ZnSnCl6 (P3)

This crystal was modelled from ZnSnF6 (R-3) by replacing F by Cl, then rearranging the Zn and Sn atoms into a pattern of space group P3.

We optimised the atoms and lattice with plane-wave HSE06 in VASP, keeping the symmetry. For comparison we relaxed it with r2SCAN (VASP).

Computing times, on virtual CPUs of a shared AMD EPYC server
Method | k-points | One run
HSE06 (VASP) | 3×3×1 | 8.4 min on 16 CPUs
r2SCAN (VASP) | 4×4×2 | 5 min on 16 CPUs
One run is the wall time to compute the 24-atom cell from scratch, at fixed geometry with those k-points, plus any analysis of its bands, orbitals and charges, which differs between methods. Semilocal runs correct the energies, forces and stresses of HSE06 (VASP) for a coarse k-mesh, and a single run's time leaves them out.

An atom moved by 1.8 Å as the cell relaxed, so its bonds may not be those that it was built with. A machine-learned potential finds that this structure, once disturbed, distorts and gains at least 81 meV per atom. The HSE06 k-mesh is coarse, which can put its gap about 0.05 eV off.

data_ZnSnCl6
_symmetry_space_group_name_H-M 'P3'
_symmetry_Int_Tables_number 143
_cell_length_a 6.342
_cell_length_b 6.342
_cell_length_c 17.559
_cell_angle_alpha 90
_cell_angle_beta 90
_cell_angle_gamma 120
loop_
_atom_site_label
_atom_site_fract_x
_atom_site_fract_y
_atom_site_fract_z
Cl1 0.0165 0.329 0.609
Cl2 0.3359 0.0256 0.9254
Cl3 0.0027 0.3514 0.2409
Cl4 0.6638 0.018 0.406
Cl5 0.0026 0.6471 0.7692
Cl6 0.3186 0.3423 0.0831
Zn1 0 0 0.0107
Zn2 0.6667 0.3333 0.3319
Sn1 0.3333 0.6667 0.6659
Zn3 0 0 0.3963
Sn2 0.6667 0.3333 0.848
Sn3 0.3333 0.6667 0.1652

Property | HSE06 | r2SCAN
Band gap (eV) | 2.71 | 1.82
Formation energy (eV/atom) | −0.974 | −1.110
Volume per atom (Å³) | 25.48 | 24.23

In HSE06 the gap is direct in this ordered cell; the valence edge is mainly Cl p; the conduction edge is mainly Cl p and Sn s.

At 0 K, the machine-learned potential PET-MAD-S 1.6+D3(BJ) finds no imaginary vibration at the zone centre. In HSE06 another ordering, of space group P-3, lies 13 meV/atom lower.